Relaxed structures: KH2PO3Te

A uniaxial stress strained KH2PO3Te along [010]. Positive strain is tensile. The atoms and the rest of the lattice relaxed, so that the only stress is the imposed one.

KH2PO3Te (Cm), relaxed in SCAN (VASP):
{"group": "Cm", "cell": {"a": 6.669, "b": 6.427, "c": 6.399, "beta": 108.14}, "sites": [["H", "4b", 0.4833, 0.306, 0.8017], ["K", "2a", 0.1616, 0, 0.4361], ["O", "2a", 0.3864, 0.5, 0.8702], ["O", "4b", 0.0447, 0.3079, 0.728], ["P", "2a", 0.1586, 0.5, 0.8717], ["Te", "2a", 0.1032, 0.5, 0.2206]]}

KH2PO3Te (Cm), -1.2% uniaxial strain along [010], relaxed in r2SCAN (VASP):
{"group": "Cm", "cell": {"a": 6.741, "b": 6.369, "c": 6.458, "beta": 108.45}, "sites": [["H", "4b", 0.4827, 0.3069, 0.8022], ["K", "2a", 0.1626, 0, 0.4354], ["O", "2a", 0.3842, 0.5, 0.8716], ["O", "4b", 0.0455, 0.3058, 0.729], ["P", "2a", 0.1585, 0.5, 0.8718], ["Te", "2a", 0.1041, 0.5, 0.2168]]}

KH2PO3Te (Cm), -1.2% uniaxial strain along [010], relaxed in PBEsol (VASP):
{"group": "Cm", "cell": {"a": 6.711, "b": 6.305, "c": 6.452, "beta": 108.04}, "sites": [["H", "4b", 0.4783, 0.316, 0.8031], ["K", "2a", 0.1665, 0, 0.4348], ["O", "2a", 0.3862, 0.5, 0.8685], ["O", "4b", 0.0457, 0.3024, 0.7288], ["P", "2a", 0.1562, 0.5, 0.8708], ["Te", "2a", 0.1089, 0.5, 0.2201]]}

KH2PO3Te (Cm), -1.2% uniaxial strain along [010], relaxed in SCAN (VASP):
{"group": "Cm", "cell": {"a": 6.717, "b": 6.35, "c": 6.421, "beta": 108.36}, "sites": [["H", "4b", 0.4825, 0.3083, 0.8014], ["K", "2a", 0.1626, 0, 0.438], ["O", "2a", 0.3849, 0.5, 0.8708], ["O", "4b", 0.0457, 0.3054, 0.728], ["P", "2a", 0.1584, 0.5, 0.8715], ["Te", "2a", 0.1034, 0.5, 0.2188]]}

KH2PO3Te (Cm), +1.2% uniaxial strain along [010], relaxed in r2SCAN (VASP):
{"group": "Cm", "cell": {"a": 6.656, "b": 6.524, "c": 6.421, "beta": 108.14}, "sites": [["H", "4b", 0.4847, 0.3022, 0.8031], ["K", "2a", 0.1608, 0, 0.4303], ["O", "2a", 0.3866, 0.5, 0.8709], ["O", "4b", 0.0432, 0.3107, 0.7291], ["P", "2a", 0.1586, 0.5, 0.8725], ["Te", "2a", 0.1039, 0.5, 0.2201]]}

KH2PO3Te (Cm), +1.2% uniaxial strain along [010], relaxed in PBEsol (VASP):
{"group": "Cm", "cell": {"a": 6.619, "b": 6.458, "c": 6.413, "beta": 107.65}, "sites": [["H", "4b", 0.4801, 0.3118, 0.8038], ["K", "2a", 0.1651, 0, 0.4298], ["O", "2a", 0.3885, 0.5, 0.8666], ["O", "4b", 0.043, 0.3074, 0.7292], ["P", "2a", 0.1561, 0.5, 0.8715], ["Te", "2a", 0.1099, 0.5, 0.2242]]}

KH2PO3Te (Cm), +1.2% uniaxial strain along [010], relaxed in SCAN (VASP):
{"group": "Cm", "cell": {"a": 6.625, "b": 6.504, "c": 6.382, "beta": 107.93}, "sites": [["H", "4b", 0.4843, 0.3038, 0.802], ["K", "2a", 0.1607, 0, 0.4343], ["O", "2a", 0.3876, 0.5, 0.8694], ["O", "4b", 0.0436, 0.3103, 0.7281], ["P", "2a", 0.1586, 0.5, 0.872], ["Te", "2a", 0.1032, 0.5, 0.2222]]}

KH2PO3Te (Cm), +2.4% uniaxial strain along [010], relaxed in r2SCAN (VASP):
{"group": "Cm", "cell": {"a": 6.618, "b": 6.601, "c": 6.405, "beta": 107.91}, "sites": [["H", "4b", 0.4856, 0.2999, 0.8034], ["K", "2a", 0.1601, 0, 0.4285], ["O", "2a", 0.3875, 0.5, 0.8697], ["O", "4b", 0.042, 0.313, 0.7292], ["P", "2a", 0.1586, 0.5, 0.8727], ["Te", "2a", 0.1044, 0.5, 0.2218]]}

KH2PO3Te (Cm), +2.4% uniaxial strain along [010], relaxed in PBEsol (VASP):
{"group": "Cm", "cell": {"a": 6.58, "b": 6.535, "c": 6.391, "beta": 107.32}, "sites": [["H", "4b", 0.4804, 0.3097, 0.8038], ["K", "2a", 0.1657, 0, 0.4276], ["O", "2a", 0.3888, 0.5, 0.8644], ["O", "4b", 0.0413, 0.3099, 0.7296], ["P", "2a", 0.1559, 0.5, 0.8719], ["Te", "2a", 0.112, 0.5, 0.2273]]}

KH2PO3Te (Cm), +2.4% uniaxial strain along [010], relaxed in SCAN (VASP):
{"group": "Cm", "cell": {"a": 6.588, "b": 6.582, "c": 6.368, "beta": 107.72}, "sites": [["H", "4b", 0.4854, 0.3013, 0.8024], ["K", "2a", 0.1599, 0, 0.4328], ["O", "2a", 0.3885, 0.5, 0.8684], ["O", "4b", 0.0424, 0.3126, 0.7282], ["P", "2a", 0.1587, 0.5, 0.8721], ["Te", "2a", 0.1033, 0.5, 0.2235]]}

KH2PO3Te (Cm), +2.4% uniaxial strain along [010], other dimensions held, relaxed in r2SCAN (VASP):
{"group": "Cm", "cell": {"a": 6.698, "b": 6.601, "c": 6.436, "beta": 108.27}, "sites": [["H", "4b", 0.4845, 0.2986, 0.8036], ["K", "2a", 0.1625, 0, 0.4275], ["O", "2a", 0.3841, 0.5, 0.8686], ["O", "4b", 0.0417, 0.3129, 0.7301], ["P", "2a", 0.1585, 0.5, 0.8728], ["Te", "2a", 0.1082, 0.5, 0.2218]]}

KH2PO3Te (Cm), +2.4% uniaxial strain along [010], other dimensions held, relaxed in PBEsol (VASP):
{"group": "Cm", "cell": {"a": 6.662, "b": 6.535, "c": 6.429, "beta": 107.87}, "sites": [["H", "4b", 0.4795, 0.3082, 0.804], ["K", "2a", 0.1679, 0, 0.4267], ["O", "2a", 0.3855, 0.5, 0.8635], ["O", "4b", 0.0408, 0.3096, 0.7306], ["P", "2a", 0.1562, 0.5, 0.8721], ["Te", "2a", 0.1156, 0.5, 0.2265]]}

KH2PO3Te (Cm), +2.4% uniaxial strain along [010], other dimensions held, relaxed in SCAN (VASP):
{"group": "Cm", "cell": {"a": 6.669, "b": 6.582, "c": 6.399, "beta": 108.16}, "sites": [["H", "4b", 0.484, 0.3002, 0.8025], ["K", "2a", 0.1628, 0, 0.4317], ["O", "2a", 0.3849, 0.5, 0.867], ["O", "4b", 0.0418, 0.3124, 0.7291], ["P", "2a", 0.1586, 0.5, 0.8723], ["Te", "2a", 0.1079, 0.5, 0.2239]]}
